Nb3TiCN2 (Imm2)

Nb3TiCN2 was derived from Nb3MoCN2 (Imm2; itself made from Nb4N3 by substitution) by replacing Mo by Ti.

The geometry is from r2SCAN (our DFT code, 500 eV cutoff) under symmetry constraints. Values from the hybrid HSE06 (our DFT code) follow a separate relaxation.

Computing times, on virtual CPUs of a shared AMD EPYC server
Method | k-points | One run
r2SCAN (our DFT code) | 12×12×12 | 3.6 min on 1 CPU
r2SCAN+SOC (our DFT code) | 12×12×12 | 2.8 min on 2 CPUs
MS-B86bl (VASP) | 12×12×12 | not given
HSE06 (our DFT code) | 10×10×10 | 63 s on 8 CPUs
HISS (our DFT code) | 10×10×10 | 77 s on 8 CPUs
PBEsol+DMFT (w2dynamics) | 10×10×10 | not given
One run is the wall time to compute the 7-atom cell from scratch, at fixed geometry with those k-points, plus any analysis of its bands, orbitals and charges, which differs between methods. DMFT's k-points and times are for primitive cells, which can have fewer atoms, and one run covers its bands and all the iterations of its loop.

The formation energy's elemental references include diamond-cubic C. The resistivity is only the part that phonons cause in a perfect, ordered crystal, by the Boltzmann equation with harmonic phonons and no thermal expansion. In tests, half of 74 compounds measured 1.1 to 2 times r2SCAN's value, or 1.2 to 2.1 times PBEsol's, in part from their defects. A quarter measured more, carbides often several times as much, and a few about a third less than was computed. With a mean free path under about 3 nm a real metal's resistivity begins to saturate. That is left out, and may be why PBEsol puts titanium's and vanadium's about 25% high. Vanadium's is 60% high in r2SCAN, which makes its coupling too strong. The mean over directions is the inverse of the mean conductivity, and is near a polycrystal's value. HSE06 tends to make a metal's bands too wide and its moments too large, so a GGA is often nearer to measurement.

data_Nb3TiCN2
_symmetry_space_group_name_H-M 'Imm2'
_symmetry_Int_Tables_number 44
_cell_length_a 4.378
_cell_length_b 4.405
_cell_length_c 8.64
_cell_angle_alpha 90
_cell_angle_beta 90
_cell_angle_gamma 90
loop_
_atom_site_label
_atom_site_fract_x
_atom_site_fract_y
_atom_site_fract_z
C1 0 0.5 0.2544
N1 0.5 0 0.2429
N2 0 0 0.0011
Nb1 0.5 0 0.4998
Nb2 0 0 0.2453
Nb3 0 0 0.7564
Ti1 0.5 0 0.0001

Formation energy (eV/atom): r2SCAN gives −1.065, HSE06 gives −1.037
Volume per atom (Å³): r2SCAN gives 11.90, HSE06 gives 11.67
Resistivity from phonons at 300 K (mean over directions), in μΩ cm: r2SCAN gives 66.3

It has no band gap in r2SCAN, and the states at the Fermi level are mainly Nb d and Ti d. It has none in HSE06 or HISS either. PBEsol in our DFT code disagrees on the resistivity from phonons at 300 K (mean over directions), giving 48.9 μΩ cm. Dynamical mean-field theory (PBEsol+DMFT in w2dynamics; U = 3.1 eV and J = 0.48 eV on Nb d; U = 4.6 eV and J = 0.57 eV on Ti d; a static U of 6 eV on N p) describes the paramagnet at 600 K. Such results depend on U and J, and some true Mott insulators stay metals. The paramagnet is a Fermi liquid. It has a mass enhancement of 1.1 and no large unscreened d moment.

At 0 K, r2SCAN finds no imaginary vibration in a supercell of 448 atoms.